Orthorhombic Pr3Co4Si4 from first principles

The starting structure is that of Dy3Cu4Ge4 (Immm), with Dy replaced by Pr, Cu replaced by Co, and Ge replaced by Si.

Method
VASP relaxed the atoms and the lattice in PBE, with PBE PAW potentials (Si, Co, Pr_3), a 520 eV cutoff, Gaussian smearing of 0.1 eV and 6×6×6 k-points along the computed cell's own vectors. The spins are collinear and spin–orbit coupling is left out, so no moment has an orbital part. An atom's moment is the part within a sphere round it, so the atoms' moments needn't add up to the cell's. In a test, a search of spin orders like the one below ended with antiparallel spins for three in four known antiferromagnets, and with parallel ones for seven in eight ferromagnets.

Computing times, on virtual CPUs of a shared server
Method | k-points | Work | Runs | Total CPU time
PBE (VASP) | 6×6×6 | 1 cell of 11 atoms, relaxed | 7 | 5.5 h
A total includes any relaxation, mostly from another method's geometry, and further runs for band edges, spin states, other properties or references, whose cells and meshes can differ.

The 4f electrons of Pr are frozen in the core, as in Pr³⁺, so no computed moment includes theirs. By Hund's rules the free ion has 3.2 μB, from spin and orbit together, and a crystal's field can lower that. The PBE formation energy is against the pure elements, each relaxed by the same method, and has no fitted corrections. In a test on known compounds, such values lay typically 0.05 eV per atom from measured enthalpies, and over 0.18 in one case of ten. It doesn't show whether the crystal is stable against other compounds.

Structure
The crystal is orthorhombic, Immm (No. 71), with a = 4.173 Å, b = 6.649 Å, c = 13.686 Å. These and the sites are of the conventional cell, and the computed one has 11 atoms.

Element | Site | Position | Spin moment in PBE, without the 4f electrons of Pr (μB)
Si | 4j | 0, 1/2, 0.2168 | −0.01
Si | 4h | 1/2, 0.1855, 0 | 0.01
Co | 8l | 0, 0.1905, 0.3245 | 0.26
Pr | 4i | 0, 0, 0.1315 | −0.01
Pr | 2d | 0, 1/2, 0 | −0.02

Results
Net spin moment of the 11-atom cell, without the 4f electrons of Pr: PBE gives 0.95 μB
Formation energy: PBE gives −0.466 eV/atom
Volume: PBE gives 17.26 Å³ per atom

In PBE the state given has parallel spins, and no gap or one of under 0.1 eV. Its spins started with sizes of 2.5 μB on Co. The crystal was first relaxed from a start with parallel spins, and two other patterns of signs were then tried at that geometry. The first state is the one given. The nearest other had no atom with a moment of 0.1 μB or more, with a net moment of 0.00 μB for this cell, and lay within 1 meV per atom of Co of it, above or below. So small a difference leaves the true order open. The relaxation kept the symmetry of the atoms and their starting spins. Any distortions of under 0.02 Å were then averaged out.